Relaxed structures: Yb2Si2O7

The outermost plane of O on both faces of a (110) film of Yb2Si2O7 was replaced by S or Se. The film has 22 atoms in its cell. They relaxed, at the in-plane lattice that an earlier step gave it.

A (110) film of Yb2Si2O7, about 11 Å thick, relaxed in PBEsol:
22
Lattice="4.7576 0 0 -0.7024 5.541 0 0 0 22.428" pbc="T T F"
O 0.861 2.146 6.422
O 2.408 4.435 6.667
Yb 4.142 0.736 7.036
Si 1.74 3.134 7.371
O 2.881 2.143 8.063
O 0.789 3.653 8.619
O 0.074 0.369 9.011
Si 0.256 4.731 9.732
Yb 3.404 1.774 10.199
O 1.514 5.42 10.507
O 4.088 3.827 10.732
O 1.915 2.484 11.696
O 4.489 0.89 11.921
Yb 2.599 4.536 12.229
Si 0.99 1.58 12.696
O 1.874 0.401 13.417
O 0.457 2.657 13.809
O 3.122 4.168 14.365
Si 4.264 3.176 15.057
Yb 2.564 0.034 15.393
O 3.595 1.876 15.761
O 0.385 4.165 16.006

A (110) film of Yb2Si2O7, about 11 Å thick, with S for the outermost O, relaxed in PBEsol:
22
Lattice="4.7576 0 0 -0.7024 5.541 0 0 0 22.5854" pbc="T T F"
S 1.403 1.9 5.957
O 2.605 4.564 6.785
Yb 3.941 0.954 7.107
Si 1.873 3.327 7.482
O 2.857 2.365 8.372
O 0.645 3.813 8.444
O 0.03 0.501 9.06
Si 0.208 4.812 9.688
Yb 3.451 1.786 10.382
O 1.51 5.423 10.459
O 4.095 3.878 10.716
O 1.908 2.433 11.869
O 4.493 0.888 12.126
Yb 2.552 4.525 12.203
Si 1.038 1.498 12.897
O 1.918 0.269 13.526
O 0.601 2.497 14.141
O 3.147 3.946 14.213
Si 4.131 2.984 15.103
Yb 2.062 5.357 15.478
O 3.398 1.747 15.8
S -0.157 4.411 16.628

A (110) film of Yb2Si2O7, about 11 Å thick, with Se for the outermost O, relaxed in PBEsol:
22
Lattice="4.7576 0 0 -0.7024 5.541 0 0 0 22.5854" pbc="T T F"
Se 1.441 1.929 5.742
O 2.629 4.598 6.811
Yb 3.979 0.977 7.124
Si 1.879 3.358 7.476
O 2.82 2.35 8.356
O 0.631 3.827 8.42
O 0.054 0.527 9.072
Si 0.213 4.817 9.686
Yb 3.439 1.788 10.38
O 1.523 5.409 10.454
O 4.094 3.88 10.702
O 1.909 2.431 11.884
O 4.48 0.902 12.131
Yb 2.564 4.523 12.205
Si 1.032 1.494 12.899
O 1.894 0.242 13.513
O 0.615 2.483 14.165
O 3.184 3.96 14.23
Si 4.124 2.952 15.109
Yb 2.024 5.334 15.462
O 3.374 1.713 15.775
Se -0.195 4.382 16.844
